Relaxed structures: MgSnO2

In MgSnO2, every Sn atom was replaced by Cu, Ge or Pb. Each began in the structure of MgSnO2, and the atoms and the lattice relaxed within its symmetry.

MgSnO2 (Amm2), unstable to distortion according to a learned potential, relaxed in rev-vdW-DF2 (VASP):
{"group": "Amm2", "cell": {"a": 3.133, "b": 3.199, "c": 11.114}, "sites": [["Mg", "2a", 0, 0, 0.4803], ["O", "2a", 0, 0, 0.3025], ["O", "2b", 0.5, 0, 0.9602], ["Sn", "2b", 0.5, 0, 0.757]]}

MgCuO2 (Amm2), unstable to distortion according to a learned potential, relaxed in rev-vdW-DF2 (VASP):
{"group": "Amm2", "cell": {"a": 2.87, "b": 2.832, "c": 10.268}, "sites": [["Cu", "2b", 0.5, 0, 0.0118], ["Mg", "2a", 0, 0, 0.7314], ["O", "2a", 0, 0, 0.5186], ["O", "2b", 0.5, 0, 0.2382]]}

MgGeO2 (Amm2), unstable to distortion according to a learned potential, relaxed in rev-vdW-DF2 (VASP):
{"group": "Amm2", "cell": {"a": 3.027, "b": 3.1, "c": 10.074}, "sites": [["Ge", "2b", 0.5, 0, 0.7616], ["Mg", "2a", 0, 0, 0.4882], ["O", "2a", 0, 0, 0.2899], ["O", "2b", 0.5, 0, 0.9604]]}

MgGeO2 (Amm2), held on the lattice of MgSnO2, relaxed in rev-vdW-DF2 (VASP):
{"group": "Amm2", "cell": {"a": 3.133, "b": 3.199, "c": 11.113}, "sites": [["Ge", "2b", 0.5, 0, 0.7717], ["Mg", "2a", 0, 0, 0.4737], ["O", "2a", 0, 0, 0.2968], ["O", "2b", 0.5, 0, 0.9578]]}
